Relaxed structures: LaPdSi

Films of LaPdSi with (11-20) faces were cut to different thicknesses. Each has the bulk's composition, and bare surfaces. Indices refer to the conventional cell of the ordered crystal (P63/mmc). The in-plane lattice was held at the bulk's, and all atoms relaxed.

LaPdSi (P63/mmc), relaxed in PBEsol:
{"group": "P6_3/mmc", "cell": {"a": 4.205, "c": 8.532}, "sites": [["La", "2a", 0, 0, 0], ["Pd", "2c", "1/3", "2/3", 0.25], ["Si", "2d", "1/3", "2/3", 0.75]]}

LaPdSi (P63/mmc), relaxed in r2SCAN+rVV10+SOC:
{"group": "P6_3/mmc", "cell": {"a": 4.228, "c": 8.641}, "sites": [["La", "2a", 0, 0, 0], ["Pd", "2c", "1/3", "2/3", 0.25], ["Si", "2d", "1/3", "2/3", 0.75]]}

The (11-20) surface of LaPdSi (P63/mmc), 4.2 Å film, relaxed in r2SCAN:
12
Lattice="8.6983 0 0 0 7.342 0 0 0 15.1024" pbc="T T F"
Pd 6.524 1.026 6.562
Si 2.175 1.374 6.557
Si 6.524 5.968 6.557
Pd 2.175 6.316 6.562
La 0 3.671 6.659
La 4.349 3.671 6.659
La 0 0 8.444
La 4.349 0 8.444
Si 6.524 2.297 8.546
Pd 2.175 2.645 8.54
Pd 6.524 4.697 8.54
Si 2.175 5.045 8.546

The (11-20) surface of LaPdSi (P63/mmc), 4.2 Å film, relaxed in PBEsol:
12
Lattice="8.5317 0 0 0 7.2826 0 0 0 15.1024" pbc="T T F"
Si 2.133 1.324 6.493
Si 6.399 5.959 6.493
Pd 6.399 1.072 6.599
Pd 2.133 6.21 6.599
La 0 3.641 6.674
La 4.266 3.641 6.674
La 0 0 8.429
La 4.266 0 8.429
Pd 2.133 2.569 8.503
Pd 6.399 4.714 8.503
Si 6.399 2.317 8.609
Si 2.133 4.965 8.609

The (11-20) surface of LaPdSi (P63/mmc), 4.2 Å film, relaxed in r2SCAN+rVV10+SOC:
12
Lattice="8.6408 0 0 0 7.323 0 0 0 15.1024" pbc="T T F"
Si 2.16 1.35 6.533
Si 6.481 5.973 6.533
Pd 6.481 1.051 6.576
Pd 2.16 6.272 6.576
La 0 3.661 6.651
La 4.32 3.661 6.651
La 0 0 8.451
La 4.32 0 8.451
Pd 2.16 2.611 8.526
Pd 6.481 4.712 8.526
Si 6.481 2.311 8.569
Si 2.16 5.012 8.569

The (11-20) surface of LaPdSi (P63/mmc), 6.3 Å film, relaxed in r2SCAN:
18
Lattice="8.6983 0 0 0 7.342 0 0 0 17.2047" pbc="T T F"
Si 2.175 1.335 6.48
La 0 3.671 6.548
La 4.349 3.671 6.548
Si 6.524 6.007 6.48
Pd 6.524 1.081 6.71
Pd 2.175 6.261 6.71
La 0 0 8.602
La 4.349 0 8.602
Pd 2.175 2.409 8.602
Si 6.524 2.543 8.602
Si 2.175 4.799 8.602
Pd 6.524 4.933 8.602
Pd 6.524 1.081 10.495
Pd 2.175 6.261 10.495
Si 2.175 1.335 10.725
La 0 3.671 10.657
La 4.349 3.671 10.657
Si 6.524 6.007 10.725

The (11-20) surface of LaPdSi (P63/mmc), 6.3 Å film, relaxed in PBEsol:
18
Lattice="8.5317 0 0 0 7.2826 0 0 0 17.2047" pbc="T T F"
Si 2.133 1.301 6.469
Si 6.399 5.981 6.469
La 0 3.641 6.572
La 4.266 3.641 6.572
Pd 6.399 1.093 6.707
Pd 2.133 6.189 6.707
La 0 0 8.602
La 4.266 0 8.602
Pd 2.133 2.369 8.602
Si 6.399 2.53 8.602
Si 2.133 4.753 8.602
Pd 6.399 4.914 8.602
Pd 6.399 1.093 10.498
Pd 2.133 6.189 10.498
La 0 3.641 10.632
La 4.266 3.641 10.632
Si 2.133 1.301 10.735
Si 6.399 5.981 10.735

The (11-20) surface of LaPdSi (P63/mmc), 6.3 Å film, relaxed in r2SCAN+rVV10+SOC:
18
Lattice="8.6408 0 0 0 7.323 0 0 0 17.2047" pbc="T T F"
Si 2.16 1.323 6.471
La 0 3.661 6.545
La 4.32 3.661 6.545
Si 6.481 6 6.471
Pd 6.481 1.09 6.709
Pd 2.16 6.233 6.709
La 0 0 8.602
La 4.32 0 8.602
Pd 2.16 2.389 8.602
Si 6.481 2.546 8.602
Si 2.16 4.777 8.602
Pd 6.481 4.934 8.602
Pd 6.481 1.09 10.496
Pd 2.16 6.233 10.496
Si 2.16 1.323 10.734
La 0 3.661 10.66
La 4.32 3.661 10.66
Si 6.481 6 10.734

The (11-20) surface of LaPdSi (P63/mmc), 8.4 Å film, relaxed in r2SCAN:
24
Lattice="8.6983 0 0 0 7.342 0 0 0 19.3071" pbc="T T F"
Si 2.175 1.326 6.445
Si 6.524 6.016 6.445
La 0 3.671 6.624
La 4.349 3.671 6.624
Pd 6.524 1.1 6.65
Pd 2.175 6.242 6.65
La 0 0 8.485
La 4.349 0 8.485
Pd 2.175 2.444 8.585
Si 6.524 2.468 8.637
Si 2.175 4.874 8.637
Pd 6.524 4.898 8.585
Si 2.175 1.203 10.67
Pd 6.524 1.227 10.722
Pd 2.175 6.115 10.722
Si 6.524 6.139 10.67
La 0 3.671 10.822
La 4.349 3.671 10.822
La 0 0 12.683
La 4.349 0 12.683
Pd 2.175 2.571 12.657
Pd 6.524 4.771 12.657
Si 6.524 2.345 12.862
Si 2.175 4.997 12.862

The (11-20) surface of LaPdSi (P63/mmc), 8.4 Å film, relaxed in PBEsol:
24
Lattice="8.5317 0 0 0 7.2826 0 0 0 19.3071" pbc="T T F"
Si 2.133 1.28 6.44
Si 6.399 6.003 6.44
Pd 6.399 1.122 6.662
La 0 3.641 6.658
La 4.266 3.641 6.658
Pd 2.133 6.161 6.662
La 0 0 8.509
La 4.266 0 8.509
Pd 2.133 2.412 8.568
Pd 6.399 4.87 8.568
Si 6.399 2.45 8.658
Si 2.133 4.833 8.658
Si 2.133 1.191 10.649
Si 6.399 6.091 10.649
Pd 6.399 1.229 10.739
Pd 2.133 6.054 10.739
La 0 3.641 10.799
La 4.266 3.641 10.799
La 0 0 12.649
La 4.266 0 12.649
Pd 2.133 2.519 12.645
Pd 6.399 4.763 12.645
Si 6.399 2.362 12.867
Si 2.133 4.921 12.867

The (11-20) surface of LaPdSi (P63/mmc), 8.4 Å film, relaxed in r2SCAN+rVV10+SOC:
24
Lattice="8.6408 0 0 0 7.323 0 0 0 19.3071" pbc="T T F"
Si 2.16 1.31 6.437
Si 6.481 6.013 6.437
La 0 3.661 6.623
La 4.32 3.661 6.623
Pd 6.481 1.111 6.652
Pd 2.16 6.212 6.652
La 0 0 8.494
La 4.32 0 8.494
Pd 2.16 2.429 8.579
Si 6.481 2.466 8.642
Si 2.16 4.857 8.642
Pd 6.481 4.893 8.579
Si 2.16 1.195 10.665
Pd 6.481 1.232 10.728
Pd 2.16 6.091 10.728
Si 6.481 6.128 10.665
La 0 3.661 10.813
La 4.32 3.661 10.813
La 0 0 12.684
La 4.32 0 12.684
Pd 2.16 2.55 12.655
Pd 6.481 4.773 12.655
Si 6.481 2.352 12.87
Si 2.16 4.971 12.87
